Relaxed structures: GeSi5

Shear strain was applied to GeSi5 between [010] and [001]. The strain is the decrease of the right angle between them, in hundredths of a radian. Indices refer to the conventional cell of the ordered crystal (Pm). On the cubic axes of the simpler crystal in which Si and Ge aren't told apart, [001] is of the type <111> and [010] is of the type <110>. Only the atoms relaxed in the strained cells.

GeSi5 (Pm), relaxed in PBEsol (VASP):
{"group": "Pm", "cell": {"a": 6.695, "b": 3.87, "c": 9.47, "beta": 90.03}, "sites": [["Ge", "1a", 0.3341, 0, 0.4168], ["Ge", "1a", 0.9992, 0, 0.7499], ["Si", "1a", 0.3338, 0, 0.164], ["Si", "1a", 0.6632, 0, 0.8353], ["Si", "1a", 0.6667, 0, 0.0834], ["Si", "1a", 0.9961, 0, 0.4973], ["Si", "1b", 0.1668, 0.5, 0.0833], ["Si", "1b", 0.1699, 0.5, 0.8347], ["Si", "1b", 0.5008, 0.5, 0.7516], ["Si", "1b", 0.5039, 0.5, 0.5028], ["Si", "1b", 0.8326, 0.5, 0.4152], ["Si", "1b", 0.8329, 0.5, 0.1658]]}

GeSi5 (Pm), +1.2% shear strain between [010] and [001], relaxed in PBEsol (VASP):
12
Lattice="0 -0.0014 6.6939 3.8661 0.0232 0 0.0568 9.4791 0.0026" pbc="T T T"
Si 1.939 0.8 1.116
Si 1.979 7.925 1.14
Si 3.872 1.578 2.235
Ge 0.027 3.95 2.238
Si 1.959 4.778 3.374
Si 1.978 7.135 3.354
Si 3.911 7.941 4.442
Si 0.007 0.789 4.463
Si 1.94 1.583 5.576
Si 1.959 3.945 5.574
Si 3.892 4.737 6.669
Ge 0.046 7.106 6.69

GeSi5 (Pm), +2.4% shear strain between [010] and [001], relaxed in PBEsol (VASP):
12
Lattice="0 -0.0014 6.6939 3.8661 0.0465 0 0.1135 9.4791 0.0026" pbc="T T T"
Si 1.946 0.812 1.116
Si 2.024 7.936 1.14
Si 3.879 1.601 2.235
Ge 0.054 3.95 2.237
Si 1.986 4.789 3.374
Si 2.023 7.147 3.354
Si 3.956 7.964 4.442
Si 0.014 0.789 4.463
Si 1.946 1.594 5.576
Si 1.985 3.957 5.574
Si 3.917 4.76 6.669
Ge 0.092 7.106 6.69

GeSi5 (Pm), +3.6% shear strain between [010] and [001], relaxed in PBEsol (VASP):
12
Lattice="-0.0001 -0.0014 6.6939 3.8661 0.0697 0 0.1703 9.4791 0.0026" pbc="T T T"
Si 1.952 0.823 1.117
Si 2.069 7.948 1.14
Si 3.885 1.624 2.235
Ge 0.081 3.95 2.237
Si 2.012 4.801 3.375
Si 2.068 7.158 3.354
Si 4 7.988 4.442
Si 0.021 0.789 4.463
Si 1.953 1.606 5.576
Si 2.01 3.968 5.574
Si 3.943 4.783 6.669
Ge 0.138 7.106 6.69
